Relaxed structures: Ir2PtNiSi4

Biaxial strain was applied to Ir2PtNiSi4 in the (100) plane. Positive strain is tensile. Indices refer to the conventional cell of the ordered crystal (Pm). The atoms and the rest of the lattice relaxed, so that the only stress is the imposed one.

Ir2PtNiSi4 (Pm), -1.2% biaxial strain in the (100) plane, relaxed in PBEsol (VASP):
{"group": "Pm", "cell": {"a": 5.362, "b": 3.456, "c": 5.91, "beta": 90.35}, "sites": [["Ir", "1a", 0.0023, 0, 0.8039], ["Ir", "1b", 0.9956, 0.5, 0.1996], ["Ni", "1b", 0.4959, 0.5, 0.2978], ["Pt", "1a", 0.5046, 0, 0.6898], ["Si", "1a", 0.1748, 0, 0.4183], ["Si", "1a", 0.6827, 0, 0.0914], ["Si", "1b", 0.3169, 0.5, 0.9268], ["Si", "1b", 0.8273, 0.5, 0.5725]]}

Ir2PtNiSi4 (Pm), +1.2% biaxial strain in the (100) plane, relaxed in PBEsol (VASP):
{"group": "Pm", "cell": {"a": 5.275, "b": 3.54, "c": 6.053, "beta": 90.41}, "sites": [["Ir", "1a", 0.0009, 0, 0.8032], ["Ir", "1b", 0.9972, 0.5, 0.2031], ["Ni", "1b", 0.4972, 0.5, 0.2918], ["Pt", "1a", 0.5031, 0, 0.6943], ["Si", "1a", 0.1761, 0, 0.4179], ["Si", "1a", 0.6861, 0, 0.092], ["Si", "1b", 0.313, 0.5, 0.9241], ["Si", "1b", 0.8263, 0.5, 0.5737]]}

Ir2PtNiSi4 (Pm), +2.4% biaxial strain in the (100) plane, relaxed in PBEsol (VASP):
{"group": "Pm", "cell": {"a": 5.241, "b": 3.582, "c": 6.125, "beta": 90.44}, "sites": [["Ir", "1a", 0.0002, 0, 0.8029], ["Ir", "1b", 0.9982, 0.5, 0.2051], ["Ni", "1b", 0.4981, 0.5, 0.2882], ["Pt", "1a", 0.5022, 0, 0.6965], ["Si", "1a", 0.1772, 0, 0.4177], ["Si", "1a", 0.6882, 0, 0.0923], ["Si", "1b", 0.3107, 0.5, 0.9229], ["Si", "1b", 0.8253, 0.5, 0.5744]]}

Ir2PtNiSi4 (Pm), +2.4% biaxial strain in the (100) plane, other dimensions held, relaxed in PBEsol (VASP):
{"group": "Pm", "cell": {"a": 5.314, "b": 3.582, "c": 6.125, "beta": 90.39}, "sites": [["Ir", "1a", 0.999, 0, 0.802], ["Ir", "1b", 0.9992, 0.5, 0.205], ["Ni", "1b", 0.4995, 0.5, 0.2885], ["Pt", "1a", 0.501, 0, 0.6969], ["Si", "1a", 0.1767, 0, 0.4185], ["Si", "1a", 0.6898, 0, 0.0917], ["Si", "1b", 0.3097, 0.5, 0.9231], ["Si", "1b", 0.8251, 0.5, 0.5742]]}
